Relaxed structures: W6SeS3

In W6SeS3, every Se atom was replaced by O or Te. Each began in the structure of W6SeS3, and the atoms and the lattice relaxed within its symmetry.

W6S3O (Amm2), unstable to distortion according to a learned potential, relaxed in rVV10:
{"group": "Amm2", "cell": {"a": 4.075, "b": 4.073, "c": 20.131}, "sites": [["O", "2a", 0, 0, 0.8562], ["S", "2a", 0, 0, 0.1737], ["S", "2b", 0.5, 0, 0.3143], ["S", "2b", 0.5, 0, 0.672], ["W", "2a", 0, 0, 0.3915], ["W", "2a", 0, 0, 0.6031], ["W", "2a", 0, 0, 0.9989], ["W", "2b", 0.5, 0, 0.1022], ["W", "2b", 0.5, 0, 0.4967], ["W", "2b", 0.5, 0, 0.8914]]}

W6TeS3 (Amm2), unstable to distortion according to a learned potential, relaxed in rVV10:
{"group": "Amm2", "cell": {"a": 4.267, "b": 4.258, "c": 20.225}, "sites": [["S", "2a", 0, 0, 0.8366], ["S", "2b", 0.5, 0, 0.3343], ["S", "2b", 0.5, 0, 0.6513], ["Te", "2a", 0, 0, 0.1923], ["W", "2a", 0, 0, 0.0009], ["W", "2a", 0, 0, 0.4028], ["W", "2a", 0, 0, 0.5939], ["W", "2b", 0.5, 0, 0.093], ["W", "2b", 0.5, 0, 0.4972], ["W", "2b", 0.5, 0, 0.8977]]}
